Computed properties of Si6C5Sn (P3m1)

The starting structure is that of Si (Fd-3m), with 5/12 of the Si replaced by C and 1/12 of the Si replaced by Sn in one ordered arrangement.

We optimised the atoms and lattice with plane-wave r2SCAN+rVV10 in VASP, keeping the symmetry. We then ran the hybrid HSE06 (VASP) and the hybrid HSEsol (VASP) on the result.

Computing times, on virtual CPUs of a shared Intel Xeon server
Method | k-points | One run
r2SCAN+rVV10 (VASP) | 13×13×2 | not given
r2SCAN (GPAW) | 13×13×2 | 3.9 min on 4 CPUs
v2-sregTM (VASP) | 13×13×2 | not given
HSE06 (VASP) | 12×12×2 | not given
HSEsol (VASP) | 12×12×2 | not given
One run is the wall time to compute the 12-atom cell from scratch, at fixed geometry with those k-points, plus any analysis of its bands, orbitals and charges, which differs between methods. HSE06 (VASP) takes its exact exchange from every second k-point along each axis. HSEsol (VASP) takes its exact exchange from every second k-point along each axis.

A machine-learned potential finds that this structure, once disturbed, distorts and gains at least 103 meV per atom. The formation energy's elemental references include diamond-cubic C. HSE06 tends to make a metal's bands too wide and its moments too large, so a GGA is often nearer to measurement. HSEsol tends to make a metal's bands too wide and its moments too large, so a GGA is often nearer to measurement. HSEsol is HSE06's screened hybrid on PBEsol in place of PBE. The density of states is a broadened average over interpolated bands, and can be 20% or more from the value at the Fermi level itself. The k-mesh alone can make changes of about 3% in the density of states, so its trend here is hardly resolved.

Property | Method and value
Formation energy (eV/atom) | r2SCAN+rVV10 gives 0.476
Volume per atom (Å³) | r2SCAN+rVV10 gives 12.69
Density of states within 0.4 eV of E_F (states/eV per atom) | r2SCAN+rVV10 gives 0.22, HSE06 gives 0.17, HSEsol gives 0.18

It has no band gap in r2SCAN+rVV10, and the states at the Fermi level are mainly Si p and C p. It has none in HSE06 or HSEsol either. The tight-binding model GFN1-xTB disagrees on the volume per atom, giving 13.65 Å³.

In r2SCAN+rVV10 it is unstable against its elements.

The crystal is trigonal, P3m1 (No. 156), with a = 2.937 Å, c = 20.391 Å. Its sites are C 1a (0, 0, 0.1568), 1a (0, 0, 0.2343), 1b (1/3, 2/3, 0.3596), 1b (1/3, 2/3, 0.8083), 1a (0, 0, 0.7842); Si 1c (2/3, 1/3, 0.1215), 1b (1/3, 2/3, 0.2685), 1c (2/3, 1/3, 0.3929), 1a (0, 0, 0.6891), 1c (2/3, 1/3, 0.0047), 1b (1/3, 2/3, 0.9048); Sn 1c (2/3, 1/3, 0.5253).